Relaxed structures: Rh3Al

Films of Rh3Al with (0001) faces were cut to different thicknesses. Each has the bulk's composition, and bare surfaces. The in-plane lattice was held at the bulk's, and all atoms relaxed.

Rh3Al (P63/mmc), relaxed in r2SCAN (VASP):
{"group": "P6_3/mmc", "cell": {"a": 5.405, "c": 4.333}, "sites": [["Al", "2d", "1/3", "2/3", 0.75], ["Rh", "6h", 0.1674, 0.3348, 0.25]]}

Rh3Al (P63/mmc), relaxed in PBEsol (VASP):
{"group": "P6_3/mmc", "cell": {"a": 5.381, "c": 4.31}, "sites": [["Al", "2d", "1/3", "2/3", 0.75], ["Rh", "6h", 0.1672, 0.3345, 0.25]]}

The (0001) surface of Rh3Al (P63/mmc), 4.3 Å film, relaxed in r2SCAN (VASP):
8
Lattice="5.4049 0 0 -2.7024 4.6808 0 0 0 15.1553" pbc="T T F"
Rh 0 1.594 6.543
Al 2.702 1.56 6.533
Rh -1.322 3.884 6.543
Rh 1.322 3.884 6.543
Rh 1.38 0.797 8.612
Rh 4.025 0.797 8.612
Al 0 3.121 8.623
Rh 2.702 3.087 8.612

The (0001) surface of Rh3Al (P63/mmc), 4.3 Å film, relaxed in PBEsol (VASP):
8
Lattice="5.381 0 0 -2.6905 4.6601 0 0 0 15.1553" pbc="T T F"
Rh 0 1.584 6.548
Al 2.691 1.553 6.518
Rh -1.319 3.868 6.548
Rh 1.319 3.868 6.548
Rh 1.372 0.792 8.607
Rh 4.009 0.792 8.607
Al 0 3.107 8.638
Rh 2.691 3.076 8.607

The (0001) surface of Rh3Al (P63/mmc), 6.5 Å film, relaxed in r2SCAN (VASP):
12
Lattice="5.4049 0 0 -2.7024 4.6808 0 0 0 17.3106" pbc="T T F"
Rh 0 1.572 6.546
Al 2.702 1.56 6.53
Rh -1.341 3.895 6.546
Rh 1.341 3.895 6.546
Rh 1.354 0.782 8.655
Rh 4.051 0.782 8.655
Al 0 3.121 8.655
Rh 2.702 3.117 8.655
Rh 0 1.572 10.764
Al 2.702 1.56 10.781
Rh -1.341 3.895 10.764
Rh 1.341 3.895 10.764

The (0001) surface of Rh3Al (P63/mmc), 6.5 Å film, relaxed in PBEsol (VASP):
12
Lattice="5.381 0 0 -2.6905 4.6601 0 0 0 17.3106" pbc="T T F"
Al 2.691 1.553 6.513
Rh 0 1.563 6.558
Rh -1.337 3.878 6.558
Rh 1.337 3.878 6.558
Rh 1.352 0.781 8.655
Rh 4.029 0.781 8.655
Al 0 3.107 8.655
Rh 2.691 3.099 8.655
Rh 0 1.563 10.753
Al 2.691 1.553 10.798
Rh -1.337 3.878 10.753
Rh 1.337 3.878 10.753

The (0001) surface of Rh3Al (P63/mmc), 8.6 Å film, relaxed in r2SCAN (VASP):
16
Lattice="5.4049 0 0 -2.7024 4.6808 0 0 0 19.466" pbc="T T F"
Rh 0 1.563 6.532
Rh -1.349 3.899 6.532
Rh 1.349 3.899 6.532
Al 2.702 1.56 6.559
Al 0 3.121 8.604
Rh 1.356 0.783 8.668
Rh 4.049 0.783 8.668
Rh 2.702 3.115 8.668
Rh 0 1.566 10.798
Rh -1.346 3.898 10.798
Rh 1.346 3.898 10.798
Al 2.702 1.56 10.862
Rh 1.354 0.782 12.934
Rh 4.051 0.782 12.934
Al 0 3.121 12.907
Rh 2.702 3.118 12.934

The (0001) surface of Rh3Al (P63/mmc), 8.6 Å film, relaxed in PBEsol (VASP):
16
Lattice="5.381 0 0 -2.6905 4.6601 0 0 0 19.466" pbc="T T F"
Rh 0 1.554 6.546
Rh -1.345 3.883 6.546
Rh 1.345 3.883 6.546
Al 2.691 1.553 6.554
Al 0 3.107 8.614
Rh 1.349 0.779 8.673
Rh 4.032 0.779 8.673
Rh 2.691 3.102 8.673
Rh 0 1.558 10.793
Rh -1.341 3.881 10.793
Rh 1.341 3.881 10.793
Al 2.691 1.553 10.852
Rh 1.346 0.777 12.92
Rh 4.035 0.777 12.92
Al 0 3.107 12.912
Rh 2.691 3.106 12.92
